Monoclinic LiCoTi2F11 from first principles

The starting structure is that of NaZr2VF11 (C2/m), with V replaced by Co, Na replaced by Li, and Zr replaced by Ti.

VASP relaxed the atoms and the lattice in PBE+U, with PBE PAW potentials (Li_sv, F, Ti_pv, Co), a 520 eV cutoff, Gaussian smearing of 0.05 eV, U = 3.32 eV on Co d and 5×5×4 k-points along the computed cell's own vectors. r2SCAN was run once at that geometry, with no U, from the same starting spins. The spins are collinear and spin–orbit coupling is left out, so no moment has an orbital part. An atom's moment is the part within a sphere round it, so the atoms' moments needn't add up to the cell's. In a test, such moments on V to Ni lay typically 0.2 to 0.4 μB from measured ordered moments.

Computing times, on virtual CPUs of a shared Intel Xeon server
Method | k-points | Work | Runs | Total CPU time
PBE+U (VASP) | 5×5×4 | 1 cell of 15 atoms, relaxed | 2 | 41 min
r2SCAN (VASP) | 5×5×4 | 1 cell of 15 atoms, fixed geometry | 1 | 65 min
A total includes any relaxation, mostly from another method's geometry, and further runs for band edges, spin states, other properties or references, whose cells and meshes can differ.

The PBE+U formation energy is against the pure elements, each relaxed by the same method but with no U on Co. It includes the fitted corrections of Wang et al. (2021) that the Materials Project uses: −0.462 eV for each F and −1.638 eV for each Co. In a test on known compounds, such values lay typically 0.05 eV per atom from measured enthalpies, and over 0.18 in one case of ten. It doesn't show whether the crystal is stable against other compounds.

The crystal is monoclinic, C2/m (No. 12), with a = 8.662 Å, b = 6.417 Å, c = 7.520 Å, β = 116.5°. These and the sites are of the conventional cell, and the computed one has 15 atoms.

Element | Site | Position | Spin moment in PBE+U (μB) | Spin moment in r2SCAN (μB)
Li | 2a | 0, 0, 0 | 0.00 | 0.00
F | 8j | 0.0036, 0.2078, 0.2968 | 0.02 | 0.03
F | 2d | 0, 1/2, 1/2 | 0.00 | 0.00
F | 4g | 0, 0.3261, 0 | 0.00 | 0.00
F | 4i | 0.2616, 0, 0.6488 | 0.02 | 0.03
F | 4i | 0.2586, 0, 0.1072 | 0.00 | 0.00
Ti | 4i | 0.4950, 0, 0.2290 | 0.02 | 0.01
Co | 2c | 0, 0, 1/2 | 2.80 | 2.78

Property | Method and value
Net spin moment of the 15-atom cell | PBE+U gives 3.00 μB, r2SCAN gives 3.00 μB
Formation energy | PBE+U gives −3.368 eV/atom
Volume | PBE+U gives 12.47 Å³ per atom

In PBE+U the state given has parallel spins, and a gap at the computed k-points. Its spins started with sizes of 0.6 μB on Ti and 4 μB on Co. The crystal was relaxed from a start with parallel spins. No other order was tried, so the true one is left open. The relaxation kept the symmetry of the atoms and their starting spins. Any distortions of under 0.02 Å were then averaged out.